Relaxed structures: Nb2O5

In Nb2O5, one Nb atom in 8 was replaced by Ge, Ru or Sn. All runs used one cell of 28 atoms, in which the atoms and the lattice relaxed.

Nb2O5 (P-1), relaxed in HSE06:
{"group": "P-1", "cell": {"a": 3.814, "b": 3.977, "c": 6.691, "alpha": 89.42, "beta": 73.46, "gamma": 90.0}, "sites": [["Nb", "2i", 0.1465, 0.0677, 0.7072], ["O", "1a", 0, 0, 0], ["O", "2i", 0.1485, 0.5091, 0.7034], ["O", "2i", 0.315, 0.9956, 0.3699]]}

Ge substituting for Nb in Nb2O5 (P-1), 1 in 8, spin-polarized, relaxed in HSE06:
28
Lattice="-6.3326 1.8919 -3.9531 6.4322 -1.8909 -3.9263 0.053 -7.5542 -3.9387" pbc="T T T"
O 2.132 -7.557 -9.896
Nb -1.794 -3.778 -8.134
O 0.127 -7.531 -7.878
O -6.192 -5.672 -7.876
Ge -4.366 -5.663 -7.861
O -2.354 -5.67 -7.933
O 2.442 -5.694 -7.899
O 0.075 -3.839 -7.891
O 4.159 -7.563 -7.842
O -3.987 -3.826 -7.832
Nb 1.979 -7.575 -7.589
Nb 1.938 -3.736 -7.615
O -1.811 -3.777 -5.952
O 4.527 -5.643 -5.942
O 1.943 -3.818 -5.857
O -4.415 -1.847 -5.867
O -1.81 -0.018 -5.93
O 1.978 -7.565 -5.795
Nb -1.826 -3.776 -4.193
Nb 4.697 -1.893 -4.151
Nb -1.824 0.011 -4.166
O 2.393 -1.868 -3.963
O 4.057 -3.784 -3.931
O 0.039 -3.724 -3.919
O -2.36 -1.863 -3.943
O -4.039 0.057 -3.88
Nb 1.908 -3.802 -3.674
O -1.808 0.006 -1.993

Ge substituting for Nb in Nb2O5 (P-1), 1 in 8, spin-polarized, relaxed in PBEsol (doubtful: it relaxed to a cell whose proportions differ from the given one's by over 8%):
28
Lattice="-6.3789 1.9026 -3.907 6.4727 -1.9019 -3.87 0.0529 -7.5884 -3.8877" pbc="T T T"
O 2.139 -7.596 -9.74
Nb -1.805 -3.798 -7.976
O 0.108 -7.557 -7.795
O -6.241 -5.688 -7.772
O -2.379 -5.694 -7.817
O 2.457 -5.713 -7.827
O 0.077 -3.882 -7.808
O 4.197 -7.594 -7.739
Ge -4.397 -5.687 -7.743
O -4.021 -3.834 -7.715
Nb 1.992 -7.607 -7.582
Nb 1.953 -3.759 -7.57
O 4.522 -5.67 -5.868
O -1.815 -3.777 -5.883
O -1.88 -0.02 -5.869
O 1.963 -3.869 -5.77
O -4.411 -1.826 -5.785
O 1.995 -7.6 -5.745
Nb -1.829 -3.791 -4.086
Nb -1.837 0.013 -4.059
Nb 4.729 -1.902 -4.039
O 4.09 -3.807 -3.876
O -2.374 -1.871 -3.883
O 2.411 -1.886 -3.944
O 0.046 -3.733 -3.848
O -4.092 0.049 -3.816
Nb 1.932 -3.816 -3.678
O -1.848 0 -1.979

Ge substituting for Nb in Nb2O5 (P-1), 1 in 8, spin-polarized, relaxed in r2SCAN:
28
Lattice="-6.3676 1.8969 -3.9444 6.4696 -1.8957 -3.9205 0.0537 -7.5754 -3.9312" pbc="T T T"
O 2.165 -7.576 -9.873
Nb -1.8 -3.79 -8.103
O 0.125 -7.549 -7.88
O -2.374 -5.687 -7.917
O 2.454 -5.709 -7.908
O 0.078 -3.866 -7.895
O 4.194 -7.584 -7.824
O -6.216 -5.686 -7.848
Ge -4.385 -5.678 -7.838
O -4.018 -3.839 -7.801
Nb 1.991 -7.595 -7.598
Nb 1.951 -3.746 -7.617
O 4.523 -5.66 -5.941
O -1.817 -3.786 -5.95
O -1.845 -0.023 -5.929
O 1.991 -7.587 -5.783
O 1.952 -3.852 -5.839
O -4.417 -1.828 -5.847
Nb -1.831 -3.786 -4.169
Nb 4.736 -1.897 -4.125
Nb -1.832 0.011 -4.14
O 2.406 -1.873 -3.982
O 4.085 -3.795 -3.926
O 0.04 -3.722 -3.896
O -2.374 -1.868 -3.928
O -4.077 0.059 -3.854
Nb 1.923 -3.811 -3.682
O -1.816 0.007 -1.997

Ru substituting for Nb in Nb2O5 (P-1), 1 in 8, spin-polarized, relaxed in HSE06:
28
Lattice="-6.3258 1.9114 -3.9658 6.4277 -1.9111 -3.9434 0.0534 -7.6361 -3.9543" pbc="T T T"
O 0.202 -7.637 -11.821
O 2.087 -7.634 -9.944
Nb -1.795 -3.798 -8.17
O 0.123 -7.638 -7.944
O 4.141 -7.639 -7.915
O -2.307 -5.732 -7.906
O 2.45 -5.743 -7.892
O 0.074 -3.868 -7.907
O -3.953 -3.803 -7.904
Ru -4.325 -5.727 -7.758
Nb 1.984 -7.652 -7.627
Nb 1.94 -3.814 -7.638
O 4.535 -5.733 -5.962
O -1.832 -3.812 -5.976
O -1.835 0.007 -5.955
O 1.973 -7.646 -5.867
O 1.948 -3.828 -5.881
O -4.418 -1.898 -5.891
Nb -1.827 -3.819 -4.218
Nb 4.646 -1.907 -4.185
Nb -1.824 -0.017 -4.195
O 4.081 -3.815 -3.958
O -2.324 -1.901 -3.964
O 0.039 -3.769 -3.944
O 2.417 -1.899 -3.944
O -4.01 -0.009 -3.938
Nb 1.909 -3.81 -3.684
O -1.819 0.003 -2.011

Ru substituting for Nb in Nb2O5 (P-1), 1 in 8, spin-polarized, relaxed in PBEsol (doubtful):
28
Lattice="-6.3376 1.9287 -3.9329 6.4367 -1.9287 -3.9059 0.0572 -7.6887 -3.9192" pbc="T T T"
O 2.113 -7.694 -9.85
Nb -1.822 -3.795 -8.072
O -2.33 -5.776 -7.868
O 4.146 -7.685 -7.829
O -6.23 -5.758 -7.836
O 2.438 -5.795 -7.817
O 0.057 -3.925 -7.829
O -3.968 -3.801 -7.837
Ru -4.283 -5.767 -7.678
Nb 2 -7.71 -7.552
Nb 1.929 -3.846 -7.615
O 4.518 -5.779 -5.929
O -1.876 -3.873 -5.948
O -1.827 0.023 -5.92
O 1.975 -3.844 -5.82
O -4.416 -1.914 -5.831
O 1.997 -7.7 -5.744
Nb -1.838 -3.854 -4.155
Nb 4.676 -1.912 -4.112
Nb -1.837 -0.046 -4.121
O 0.033 -3.765 -3.923
O 4.101 -3.835 -3.923
O -2.317 -1.925 -3.941
O 2.414 -1.9 -3.9
O -4.008 -0.033 -3.909
O 0.083 -0.013 -3.947
Nb 1.913 -3.832 -3.696
O -1.837 0.043 -2.021

Ru substituting for Nb in Nb2O5 (P-1), 1 in 8, spin-polarized, relaxed in r2SCAN:
28
Lattice="-6.3622 1.9176 -3.9585 6.4685 -1.9173 -3.9421 0.0559 -7.6597 -3.95" pbc="T T T"
O 0.216 -7.66 -11.807
O 2.109 -7.657 -9.905
Nb -1.801 -3.81 -8.149
O 0.122 -7.66 -7.938
O 4.179 -7.662 -7.905
O 2.469 -5.759 -7.888
O -2.319 -5.75 -7.894
O 0.078 -3.891 -7.898
O -3.977 -3.816 -7.896
Ru -4.348 -5.745 -7.747
Nb 1.998 -7.675 -7.647
Nb 1.954 -3.829 -7.642
O 4.557 -5.752 -5.969
O -1.848 -3.824 -5.978
O -1.855 0.008 -5.96
O 1.993 -7.67 -5.862
O 1.973 -3.844 -5.865
O -4.43 -1.902 -5.872
Nb -1.834 -3.83 -4.201
Nb 4.677 -1.912 -4.168
Nb -1.833 -0.018 -4.178
O 4.113 -3.828 -3.954
O -2.334 -1.906 -3.956
O 0.043 -3.772 -3.939
O 2.436 -1.908 -3.947
O -4.04 -0.008 -3.934
Nb 1.922 -3.819 -3.693
O -1.839 0.005 -2.017

Sn substituting for Nb in Nb2O5 (P-1), 1 in 8, spin-polarized, relaxed in HSE06:
28
Lattice="-6.369 1.9136 -4.0215 6.4666 -1.9119 -3.9886 0.0467 -7.6575 -4.0033" pbc="T T T"
O 2.022 -7.636 -9.918
Nb -1.773 -3.808 -8.281
O 0.14 -7.651 -8.126
O 4.101 -7.653 -8.05
Sn -4.417 -5.741 -7.983
O -2.285 -5.744 -8.025
O -3.923 -3.779 -8.019
O 0.098 -3.837 -7.985
O 2.483 -5.748 -7.94
O 0.031 0.01 -7.89
Nb 1.984 -7.661 -7.754
Nb 1.972 -3.825 -7.708
O 1.884 -7.663 -5.971
O 4.605 -5.758 -6.016
O -1.835 -3.828 -6.031
O 1.97 -3.809 -5.954
O -4.453 -1.93 -5.973
O -1.896 0.009 -6.024
Nb -1.825 -3.827 -4.276
Nb 4.612 -1.919 -4.266
Nb -1.83 -0.017 -4.279
O 0.044 -3.836 -3.997
O 4.097 -3.824 -4.011
O -2.306 -1.921 -4.015
O 2.418 -1.905 -3.957
O -3.969 -0.049 -3.995
Nb 1.924 -3.831 -3.707
O -1.803 0.001 -2.043

Sn substituting for Nb in Nb2O5 (P-1), 1 in 8, spin-polarized, relaxed in PBEsol (doubtful: it relaxed to a cell whose proportions differ from the given one's by over 8%):
28
Lattice="-6.469 1.9199 -3.9368 6.5543 -1.9201 -3.8835 0.0408 -7.6866 -3.9103" pbc="T T T"
O 2.002 -7.681 -9.676
Nb -1.808 -3.824 -8.001
Nb 1.982 -7.685 -7.769
O 4.182 -7.676 -7.803
Sn -4.493 -5.762 -7.795
O -2.311 -5.76 -7.846
O 2.519 -5.757 -7.788
O 0.091 -3.859 -7.792
O -3.969 -3.78 -7.825
Nb 1.98 -3.85 -7.614
O 1.972 -7.678 -5.88
O 4.665 -5.755 -5.873
O -1.862 -3.851 -5.897
O -1.908 -0.007 -5.898
O 2.013 -3.844 -5.799
O -4.508 -1.934 -5.826
Nb -1.847 -3.851 -4.089
Nb 4.667 -1.916 -4.057
Nb -1.864 -0.019 -4.079
O 0.048 -3.851 -3.899
O 4.159 -3.842 -3.886
O -2.341 -1.937 -3.915
O 2.441 -1.926 -3.873
O 6.479 -1.906 -3.888
O -4.038 -0.069 -3.921
O 0.015 0.006 -3.895
Nb 1.942 -3.84 -3.705
O -1.973 0.006 -2.002

Sn substituting for Nb in Nb2O5 (P-1), 1 in 8, spin-polarized, relaxed in r2SCAN:
28
Lattice="-6.4022 1.9224 -4.0116 6.5015 -1.9201 -3.9805 0.0504 -7.6817 -3.9937" pbc="T T T"
O 2.032 -7.673 -9.887
Nb -1.781 -3.818 -8.253
O 0.141 -7.667 -8.129
O 4.129 -7.679 -8.037
Sn -4.433 -5.757 -7.952
O -2.299 -5.76 -7.999
O 0.099 -3.856 -7.965
O -3.943 -3.789 -8.002
O 2.5 -5.765 -7.921
O 0.037 0.016 -7.853
Nb 2 -7.687 -7.754
Nb 1.981 -3.839 -7.699
O 1.885 -7.693 -5.952
O 4.626 -5.785 -6.017
O -1.849 -3.834 -6.031
O -1.922 0.017 -6.028
O 1.991 -3.821 -5.926
O -4.464 -1.934 -5.943
Nb -1.832 -3.835 -4.258
Nb -1.843 -0.015 -4.261
Nb 4.642 -1.926 -4.244
O 0.047 -3.846 -3.987
O 4.128 -3.838 -4.004
O -2.31 -1.923 -4.002
O 2.435 -1.914 -3.951
O -3.99 -0.048 -3.982
Nb 1.935 -3.844 -3.708
O -1.795 0.003 -2.051
